Ba2BiTaO6 (Pmm2)

Ba2BiTaO6 was modelled from Pb2BiTaO6 (Pmm2; itself made from PbTiO3 by substitution) by replacing Pb by Ba.

Method
We optimised the atoms and lattice with plane-wave rVV10 in our DFT code, keeping the symmetry. We then ran the hybrid r2SCANh (our DFT code) on the result.

Computing times, on virtual CPUs of a shared Intel Xeon (Granite Rapids) server
Method | k-points | One run
rVV10 (our DFT code) | 6×3×4 | 49 s on 1 CPU
r2SCANh (our DFT code) | 4×2×3 | 7.7 min on 1 CPU
One run is the wall time to compute the 10-atom cell from scratch, at fixed geometry with those k-points, plus any analysis of its bands, orbitals and charges, which differs between methods.

The r2SCANh k-mesh misses a band edge, which was reached by a step of 0.09 eV along the rVV10 bands. Spin-orbit coupling is left out of the properties listed below, though the crystal holds Bi. In rVV10, the conduction edge lies off the points of symmetry and was only roughly located, which at times puts the electron mass 10% or more off. In rVV10, the valence edge lies off the points of symmetry and was only roughly located, which at times puts the hole mass 10% or more off. The geometry comes from the rVV10 functional, which tends to make lattice constants too large, by up to about 3%.

Structure
The crystal is orthorhombic (Pmm2). Its primitive cell in POSCAR format:
Ba2BiTaO6
1.0
4.093 0 0
0 8.0059 0
0 0 5.5156
O Ta Ba Bi
6 1 2 1
Direct
0.5 0.7097 0.5457
0 0 0.5706
0.5 0 0.0011
0.5 0.2903 0.5457
0 0.5 0.3953
0.5 0.5 0.0362
0.5 0.5 0.3792
0 0.7523 0.8704
0 0.2477 0.8704
0.5 0 0.405

Ba has 7 O at 2.58 to 3.02 Å; Ta has 5 O at 1.89 to 2.05 Å; Bi has 5 O at 2.23 to 2.45 Å.

Properties
Property | rVV10 | r2SCANh
Band gap (eV) | 1.89 | 2.80
Formation energy (eV/atom) | −2.644 | n/a
Volume per atom (Å³) | 18.07 | n/a
Harmonic-mean electron mass (m_e) | 1.137 | n/a
Harmonic-mean hole mass (m_e) | 1.12 | n/a
Highest TO phonon at Γ (cm⁻¹) | 749 | n/a

In rVV10 the gap is indirect; the valence edge is mainly O p. mBJ in the program VASP has no result, as it failed a test of convergence.

Stability
At 0 K, rVV10 finds almost no stiffness against one strain.